Relaxed structures: MgNi3S4

Shear strain was applied to MgNi3S4 between [001] and [110]. The strain is the decrease of the right angle between them, in hundredths of a radian. Indices refer to the conventional cell of the ordered crystal (P-43m). Only the atoms relaxed in the strained cells.

MgNi3S4 (P-43m), relaxed in LDA (VASP):
{"group": "P-43m", "cell": {"a": 5.014}, "sites": [["Mg", "1b", 0.5, 0.5, 0.5], ["Ni", "3c", 0, 0.5, 0.5], ["S", "4e", 0.2321, 0.2321, 0.2321]]}

MgNi3S4 (P-43m), relaxed in vdW-DF3-opt2 (Quantum ESPRESSO):
{"group": "P-43m", "cell": {"a": 5.116}, "sites": [["Mg", "1b", 0.5, 0.5, 0.5], ["Ni", "3c", 0, 0.5, 0.5], ["S", "4e", 0.2344, 0.2344, 0.2344]]}

MgNi3S4 (P-43m), +1.5% shear strain between [001] and [110], relaxed in r2SCAN (our DFT code):
{"group": "Cm", "cell": {"a": 7.294, "b": 7.293, "c": 5.157, "beta": 90.86}, "sites": [["Mg", "2a", 0.499, 0, 0.5], ["Ni", "2a", 0.0013, 0.5, 0.0001], ["Ni", "4b", 0.2504, 0.2508, 0.5], ["S", "2a", 0.2405, 0, 0.7583], ["S", "2a", 0.2612, 0.5, 0.7624], ["S", "4b", 0.4986, 0.2603, 0.2397]]}

MgNi3S4 (P-43m), +1.5% shear strain between [001] and [110], relaxed in PBEsol (our DFT code):
{"group": "Cm", "cell": {"a": 7.184, "b": 7.184, "c": 5.08, "beta": 90.86}, "sites": [["Mg", "2a", 0.4991, 0, 0.5], ["Ni", "2a", 0.0013, 0.5, 0.0001], ["Ni", "4b", 0.2504, 0.2509, 0.5], ["S", "2a", 0.2355, 0, 0.763], ["S", "2a", 0.2663, 0.5, 0.7678], ["S", "4b", 0.4985, 0.2654, 0.2346]]}

MgNi3S4 (P-43m), +1.5% shear strain between [001] and [110], relaxed in r2SCAN+rVV10 (our DFT code):
{"group": "Cm", "cell": {"a": 7.241, "b": 7.24, "c": 5.12, "beta": 90.86}, "sites": [["Mg", "2a", 0.499, 0, 0.5], ["Ni", "2a", 0.0013, 0.5, 0.0001], ["Ni", "4b", 0.2504, 0.2509, 0.5], ["S", "2a", 0.2382, 0, 0.7605], ["S", "2a", 0.2633, 0.5, 0.7646], ["S", "4b", 0.4986, 0.2626, 0.2374]]}

MgNi3S4 (P-43m), +1.5% shear strain between [001] and [110], relaxed in HSE06 (our DFT code):
{"group": "Cm", "cell": {"a": 7.251, "b": 7.251, "c": 5.127, "beta": 90.86}, "sites": [["Mg", "2a", 0.499, 0, 0.5001], ["Ni", "2a", 0.0013, 0.5, 0.0001], ["Ni", "4b", 0.2503, 0.251, 0.4999], ["S", "2a", 0.2381, 0, 0.7606], ["S", "2a", 0.2636, 0.5, 0.7648], ["S", "4b", 0.4987, 0.2627, 0.2373]]}

MgNi3S4 (P-43m), +1.5% shear strain between [001] and [110], relaxed in LDA (CP2K):
{"group": "Cm", "cell": {"a": 7.077, "b": 7.077, "c": 5.004, "beta": 90.86}, "sites": [["Mg", "2a", 0.4984, 0, 0.4999], ["Ni", "2a", 0.0015, 0.5, 0], ["Ni", "4b", 0.2504, 0.2512, 0.5], ["S", "2a", 0.2308, 0, 0.768], ["S", "2a", 0.2708, 0.5, 0.7721], ["S", "4b", 0.4988, 0.27, 0.23]]}

MgNi3S4 (P-43m), +3% shear strain between [001] and [110], relaxed in r2SCAN (our DFT code):
{"group": "Cm", "cell": {"a": 7.294, "b": 7.293, "c": 5.158, "beta": 91.72}, "sites": [["Mg", "2a", 0.4982, 0, 0.5], ["Ni", "2a", 0.0024, 0.5, 0.0002], ["Ni", "4b", 0.2509, 0.2516, 0.4999], ["S", "2a", 0.2412, 0, 0.7561], ["S", "2a", 0.2619, 0.5, 0.7645], ["S", "4b", 0.4973, 0.2603, 0.2397]]}

MgNi3S4 (P-43m), +3% shear strain between [001] and [110], relaxed in PBEsol (our DFT code):
{"group": "Cm", "cell": {"a": 7.185, "b": 7.184, "c": 5.08, "beta": 91.72}, "sites": [["Mg", "2a", 0.4983, 0, 0.5], ["Ni", "2a", 0.0028, 0.5, 0.0003], ["Ni", "4b", 0.2508, 0.2518, 0.4999], ["S", "2a", 0.2363, 0, 0.7608], ["S", "2a", 0.2672, 0.5, 0.77], ["S", "4b", 0.497, 0.2654, 0.2346]]}

MgNi3S4 (P-43m), +3% shear strain between [001] and [110], relaxed in r2SCAN+rVV10 (our DFT code):
{"group": "Cm", "cell": {"a": 7.241, "b": 7.24, "c": 5.12, "beta": 91.72}, "sites": [["Mg", "2a", 0.498, 0, 0.5], ["Ni", "2a", 0.0027, 0.5, 0.0003], ["Ni", "4b", 0.2508, 0.2517, 0.4999], ["S", "2a", 0.239, 0, 0.7584], ["S", "2a", 0.2641, 0.5, 0.7667], ["S", "4b", 0.4973, 0.2626, 0.2374]]}

MgNi3S4 (P-43m), +3% shear strain between [001] and [110], relaxed in HSE06 (our DFT code):
{"group": "Cm", "cell": {"a": 7.252, "b": 7.251, "c": 5.128, "beta": 91.72}, "sites": [["Mg", "2a", 0.4979, 0, 0.5002], ["Ni", "2a", 0.0026, 0.5, 0.0005], ["Ni", "4b", 0.2506, 0.2521, 0.4996], ["S", "2a", 0.2387, 0, 0.7584], ["S", "2a", 0.2646, 0.5, 0.767], ["S", "4b", 0.4975, 0.2628, 0.2373]]}

MgNi3S4 (P-43m), +3% shear strain between [001] and [110], relaxed in LDA (CP2K):
{"group": "Cm", "cell": {"a": 7.077, "b": 7.077, "c": 5.004, "beta": 91.72}, "sites": [["Mg", "2a", 0.4974, 0, 0.4997], ["Ni", "2a", 0.0029, 0.5, 0.0002], ["Ni", "4b", 0.2508, 0.2522, 0.5], ["S", "2a", 0.2317, 0, 0.7657], ["S", "2a", 0.2716, 0.5, 0.7745], ["S", "4b", 0.4974, 0.2701, 0.23]]}

MgNi3S4 (P-43m), +4.5% shear strain between [001] and [110], relaxed in r2SCAN (our DFT code):
{"group": "Cm", "cell": {"a": 7.295, "b": 7.293, "c": 5.158, "beta": 92.58}, "sites": [["Mg", "2a", 0.4973, 0, 0.5], ["Ni", "2a", 0.0037, 0.5, 0.0005], ["Ni", "4b", 0.2513, 0.2524, 0.4998], ["S", "2a", 0.2419, 0, 0.754], ["S", "2a", 0.2627, 0.5, 0.7665], ["S", "4b", 0.496, 0.2603, 0.2397]]}

MgNi3S4 (P-43m), +4.5% shear strain between [001] and [110], relaxed in PBEsol (our DFT code):
{"group": "Cm", "cell": {"a": 7.186, "b": 7.184, "c": 5.081, "beta": 92.58}, "sites": [["Mg", "2a", 0.4974, 0, 0.5], ["Ni", "2a", 0.004, 0.5, 0.0006], ["Ni", "4b", 0.2513, 0.2528, 0.4998], ["S", "2a", 0.2371, 0, 0.7584], ["S", "2a", 0.268, 0.5, 0.7724], ["S", "4b", 0.4955, 0.2654, 0.2345]]}

MgNi3S4 (P-43m), +4.5% shear strain between [001] and [110], relaxed in LDA (VASP):
{"group": "Cm", "cell": {"a": 7.093, "b": 7.091, "c": 5.016, "beta": 92.58}, "sites": [["Mg", "2a", 0.4972, 0, 0.4999], ["Ni", "2a", 0.0043, 0.5, 0.0006], ["Ni", "4b", 0.2512, 0.253, 0.4998], ["S", "2a", 0.2347, 0, 0.7608], ["S", "2a", 0.2705, 0.5, 0.7749], ["S", "4b", 0.4955, 0.2679, 0.2321]]}

MgNi3S4 (P-43m), +4.5% shear strain between [001] and [110], relaxed in vdW-DF3-opt2 (Quantum ESPRESSO):
{"group": "Cm", "cell": {"a": 7.236, "b": 7.235, "c": 5.117, "beta": 92.58}, "sites": [["Mg", "2a", 0.4971, 0, 0.4999], ["Ni", "2a", 0.004, 0.5, 0.0006], ["Ni", "4b", 0.2513, 0.2527, 0.4998], ["S", "2a", 0.2367, 0, 0.759], ["S", "2a", 0.268, 0.5, 0.772], ["S", "4b", 0.4958, 0.2656, 0.2344]]}

MgNi3S4 (P-43m), +4.5% shear strain between [001] and [110], relaxed in r2SCAN+rVV10 (our DFT code):
{"group": "Cm", "cell": {"a": 7.242, "b": 7.24, "c": 5.121, "beta": 92.58}, "sites": [["Mg", "2a", 0.497, 0, 0.4999], ["Ni", "2a", 0.004, 0.5, 0.0006], ["Ni", "4b", 0.2513, 0.2526, 0.4998], ["S", "2a", 0.2397, 0, 0.7563], ["S", "2a", 0.2649, 0.5, 0.7687], ["S", "4b", 0.496, 0.2626, 0.2374]]}

MgNi3S4 (P-43m), +4.5% shear strain between [001] and [110], relaxed in HSE06 (our DFT code):
{"group": "Cm", "cell": {"a": 7.253, "b": 7.251, "c": 5.129, "beta": 92.58}, "sites": [["Mg", "2a", 0.497, 0, 0.5004], ["Ni", "2a", 0.0038, 0.5, 0.0012], ["Ni", "4b", 0.2509, 0.2531, 0.4993], ["S", "2a", 0.2394, 0, 0.7561], ["S", "2a", 0.2656, 0.5, 0.7692], ["S", "4b", 0.4962, 0.2629, 0.2372]]}
